Er6Mn23C (Fm-3m)

The starting structure is that of Mg23La6C (Fm-3m), with La replaced by Er, and Mg replaced by Mn.

Method
VASP relaxed the atoms and the lattice in PBE, with PBE PAW potentials (C, Mn_pv, Er_3), a 520 eV cutoff, Gaussian smearing of 0.1 eV and 4×4×4 k-points along the computed cell's own vectors. The spins are collinear and spin–orbit coupling is left out, so no moment has an orbital part. An atom's moment is the part within a sphere round it, so the atoms' moments needn't add up to the cell's. In a test, such moments on V to Ni lay typically 0.2 to 0.4 μB from measured ordered moments.

Computing times, on virtual CPUs of a shared Intel Xeon server
Method | k-points | Work | Runs | Total CPU time
PBE (VASP) | 4×4×4 | 1 cell of 30 atoms, relaxed | 2 | 5.4 h
A total includes any relaxation, mostly from another method's geometry, and further runs for band edges, spin states, other properties or references, whose cells and meshes can differ.

The 4f electrons of Er are frozen in the core, as in Er³⁺, so no computed moment includes theirs. By Hund's rules the free ion has 9 μB, from spin and orbit together, and a crystal's field can lower that. The PBE formation energy is against the pure elements, each relaxed by the same method, and has no fitted corrections. In a test on known compounds, such values lay typically 0.05 eV per atom from measured enthalpies, and over 0.18 in one case of ten. It doesn't show whether the crystal is stable against other compounds.

Results
Net spin moment of the 30-atom cell, without the 4f electrons of Er: PBE gives 15.64 μB
Formation energy: PBE gives 0.004 eV/atom
Volume: PBE gives 14.36 Å³ per atom

In PBE the state given has antiparallel spins that don't cancel, and no gap or one of under 0.1 eV. Its spins started with sizes of 4 μB on Mn. The crystal was relaxed from a start with parallel spins. No other order was tried, so the true one is left open. The relaxation kept the symmetry of the atoms and their starting spins. Any distortions of under 0.02 Å were then averaged out.

Structure
The crystal is cubic (Fm-3m). Its 30-atom cell in fractional coordinates:
a, b, c = 8.477, 8.477, 8.477 Å; α, β, γ = 60°, 60°, 60°
C 0 0 0
Mn 0.8222 0.8222 0.5334
Mn 0.8222 0.5334 0.8222
Mn 0.5334 0.8222 0.8222
Mn 0.8222 0.8222 0.8222
Mn 0.1778 0.1778 0.4666
Mn 0.1778 0.4666 0.1778
Mn 0.4666 0.1778 0.1778
Mn 0.1778 0.1778 0.1778
Mn 0.6216 0.6216 0.1353
Mn 0.6216 0.1353 0.6216
Mn 0.1353 0.6216 0.6216
Mn 0.6216 0.6216 0.6216
Mn 0.3784 0.3784 0.8647
Mn 0.3784 0.8647 0.3784
Mn 0.8647 0.3784 0.3784
Mn 0.3784 0.3784 0.3784
Mn 0 0 0.5
Mn 0.5 0 0.5
Mn 0 0.5 0.5
Mn 0.5 0.5 0
Mn 0 0.5 0
Mn 0.5 0 0
Mn 0.5 0.5 0.5
Er 0.7995 0.7995 0.2005
Er 0.2005 0.7995 0.2005
Er 0.7995 0.2005 0.2005
Er 0.2005 0.2005 0.7995
Er 0.7995 0.2005 0.7995
Er 0.2005 0.7995 0.7995

Spin moments in μB, without the 4f electrons of Er, in the same order of atoms:
PBE: 0.12 1.78 1.78 1.78 1.78 1.78 1.78 1.78 1.78 2.00 2.00 2.00 2.00 2.00 2.00 2.00 2.00 −2.19 −2.19 −2.19 −2.19 −2.19 −2.19 −2.56 0.06 0.06 0.06 0.06 0.06 0.06